Relaxed structures: BaTe

A uniaxial stress strained BaTe along [001]. Positive strain is tensile. The atoms and the rest of the lattice relaxed, so that the only stress is the imposed one.

BaTe (Fm-3m), -2.4% uniaxial strain along [001], relaxed in PBE (VASP):
{"group": "I4/mmm", "cell": {"a": 5.027, "c": 6.919}, "sites": [["Ba", "2a", 0, 0, 0], ["Te", "2b", 0, 0, 0.5]]}

BaTe (Fm-3m), -1.2% uniaxial strain along [001], relaxed in PBE (VASP):
{"group": "I4/mmm", "cell": {"a": 5.02, "c": 7.004}, "sites": [["Ba", "2a", 0, 0, 0], ["Te", "2b", 0, 0, 0.5]]}

BaTe (Fm-3m), +1.2% uniaxial strain along [001], relaxed in PBE (VASP):
{"group": "I4/mmm", "cell": {"a": 5.005, "c": 7.174}, "sites": [["Ba", "2a", 0, 0, 0], ["Te", "2b", 0, 0, 0.5]]}

BaTe (Fm-3m), +2.4% uniaxial strain along [001], relaxed in PBE (VASP):
{"group": "I4/mmm", "cell": {"a": 4.998, "c": 7.259}, "sites": [["Ba", "2a", 0, 0, 0], ["Te", "2b", 0, 0, 0.5]]}

BaTe (Fm-3m), +2.4% uniaxial strain along [001], other dimensions held, relaxed in PBE (VASP):
{"group": "I4/mmm", "cell": {"a": 5.013, "c": 7.259}, "sites": [["Ba", "2a", 0, 0, 0], ["Te", "2b", 0, 0, 0.5]]}
